Ti3Pb3S2O2 (C2)

This crystal was modelled from Ti3Ge3S2O2 (C2; itself made from Ti3O2 by substitution) by replacing Ge by Pb.

VASP relaxed the cell in PBE, with PBE PAW potentials (O, S, Ti_sv, Pb_d), a 520 eV cutoff, Gaussian smearing of 0.1 eV. That geometry also served for LAK (VASP) and LDA (GPAW).

Computing times, on virtual CPUs of a shared server
Method | k-points | One run
PBE (VASP) | 6×6×7 | not given
LDA (GPAW) | 6×6×7 | 8.2 min on 8 CPUs
LAK (VASP) | 6×6×7 | not given
One run is the wall time to compute the 10-atom cell from scratch, at fixed geometry with those k-points, plus any analysis of its bands, orbitals and charges, which differs between methods.

The density of states is a broadened average over interpolated bands, and can be 20% or more from the value at the Fermi level itself. The formation energy's elemental references include the S8 molecule. The spins were started parallel, and another order may lie lower.

The crystal is monoclinic (C2). Its primitive cell in POSCAR format:
Ti3Pb3S2O2
1.0
4.8942 -3.51 0.0854
4.8942 3.51 0.0854
-3.2175 0 5.813
O S Ti Pb
2 2 3 3
Direct
0.5821 0.5884 0.7146
0.4116 0.4179 0.2854
0.4257 0.9025 0.2852
0.0975 0.5743 0.7148
0.0303 0.9697 0
0.674 0.5976 0.4824
0.4024 0.326 0.5176
0.9468 0.5171 0.0824
0.4829 0.0532 0.9176
0.9468 0.0532 0.5

Formation energy (eV/atom): PBE gives −0.981
Spin moment per atom (μB): PBE gives 0.11, LAK gives 0.13, LDA gives 0.00
Volume per atom (Å³): PBE gives 20.17
Density of states at E_F (states/eV per atom): PBE gives 0.56, LAK gives 0.39, LDA gives 0.78

It has no band gap in PBE, and the states at the Fermi level are mainly Ti d. The machine-learned potential SevenNet-0 has no result, as it relaxes the parent to another structure.